Relaxed structures: Y2Zn17

A uniaxial stress strained Y2Zn17 along [0001]. Positive strain is tensile. The atoms and the rest of the lattice relaxed, so that the only stress is the imposed one.

Y2Zn17 (R-3m), -1.2% uniaxial strain along [0001], relaxed in PBEsol (VASP):
{"group": "R-3m", "cell": {"a": 8.833, "c": 12.726}, "sites": [["Y", "6c", 0, 0, 0.3367], ["Zn", "6c", 0, 0, 0.1001], ["Zn", "9d", 0, 0.5, 0.5], ["Zn", "18f", 0, 0.2962, 0], ["Zn", "18h", 0.0083, 0.5041, 0.1525]]}

Y2Zn17 (R-3m), +1.2% uniaxial strain along [0001], relaxed in PBEsol (VASP):
{"group": "R-3m", "cell": {"a": 8.792, "c": 13.035}, "sites": [["Y", "6c", 0, 0, 0.3348], ["Zn", "6c", 0, 0, 0.0993], ["Zn", "9d", 0, 0.5, 0.5], ["Zn", "18f", 0, 0.2966, 0], ["Zn", "18h", 0.0084, 0.5042, 0.1528]]}

Y2Zn17 (R-3m), +2.4% uniaxial strain along [0001], relaxed in PBEsol (VASP):
{"group": "R-3m", "cell": {"a": 8.772, "c": 13.19}, "sites": [["Y", "6c", 0, 0, 0.3338], ["Zn", "6c", 0, 0, 0.0989], ["Zn", "9d", 0, 0.5, 0.5], ["Zn", "18f", 0, 0.2967, 0], ["Zn", "18h", 0.0085, 0.5042, 0.1528]]}

Y2Zn17 (R-3m), +2.4% uniaxial strain along [0001], other dimensions held, relaxed in PBEsol (VASP):
{"group": "R-3m", "cell": {"a": 8.812, "c": 13.19}, "sites": [["Y", "6c", 0, 0, 0.3339], ["Zn", "6c", 0, 0, 0.099], ["Zn", "9d", 0, 0.5, 0.5], ["Zn", "18f", 0, 0.2965, 0], ["Zn", "18h", 0.0085, 0.5042, 0.153]]}
